Computed properties of Nb2W2S7Te (P3m1)

The starting structure is that of WS2 (P6_3/mmc), with 1/8 of the S replaced by Te and 1/2 of the W replaced by Nb in one ordered arrangement.

How was it computed?
r2SCAN+D3(BJ): meta-GGA DFT (our DFT code), gave the structure
rVV10: plane-wave DFT (our DFT code), relaxed for itself
HSE06+D3(BJ): hybrid DFT (our DFT code), relaxed for itself

Computing times, on virtual CPUs of a shared Intel Xeon server
Method | k-points | One run
r2SCAN+D3(BJ) (our DFT code) | 11×11×1 | 93 s on 1 CPU
r2SCAN+D3(BJ) (VASP) | 11×11×1 | not given
rVV10 (our DFT code) | 11×11×1 | 49 s on 1 CPU
OFR2 (VASP) | 11×11×1 | not given
r2SCAN (our DFT code) | 11×11×1 | 56 s on 1 CPU
HSE06+D3(BJ) (our DFT code) | 10×10×1 | 94 s on 4 CPUs
One run is the wall time to compute the 12-atom cell from scratch, at fixed geometry with those k-points, plus any analysis of its bands, orbitals and charges, which differs between methods.

The formation energy's elemental references include the S8 molecule. HSE06+D3(BJ) (our DFT code): In tests on layered crystals, this functional made a layer's own lattice about 1% too small, and put the layers about 3% too close. HSE06+D3(BJ) tends to make a metal's bands too wide and its moments too large, so a GGA is often nearer to measurement. The density of states is a broadened average over interpolated bands, and can be 20% or more from the value at the Fermi level itself.

Where are the atoms?
The crystal is trigonal (P3m1). Its primitive cell in fractional coordinates:
a, b, c = 3.277, 3.277, 25.101 Å; α, β, γ = 90°, 90°, 120°
S 0.6667 0.3333 0.3086
S 0 0 0.0671
S 0.6667 0.3333 0.4336
S 0 0 0.1885
S 0.6667 0.3333 0.8233
S 0 0 0.5499
S 0.6667 0.3333 0.9449
Nb 0 0 0.3711
Nb 0.6667 0.3333 0.6095
Te 0 0 0.6917
W 0.6667 0.3333 0.1278
W 0 0 0.8841

What does the calculation predict?
Method | Formation energy (eV/atom) | Bulk modulus (GPa) | Density of states within 0.4 eV of E_F (states/eV per atom) | Shear modulus (GPa)
r2SCAN+D3(BJ) | −0.987 | n/a | 0.43 | n/a
rVV10 | −0.882 | 47 | 0.45 | 16
HSE06+D3(BJ) | −0.999 | 70 | 0.31 | 29

What is known of its stability?
At 0 K, rVV10 finds no imaginary vibration at the zone centre.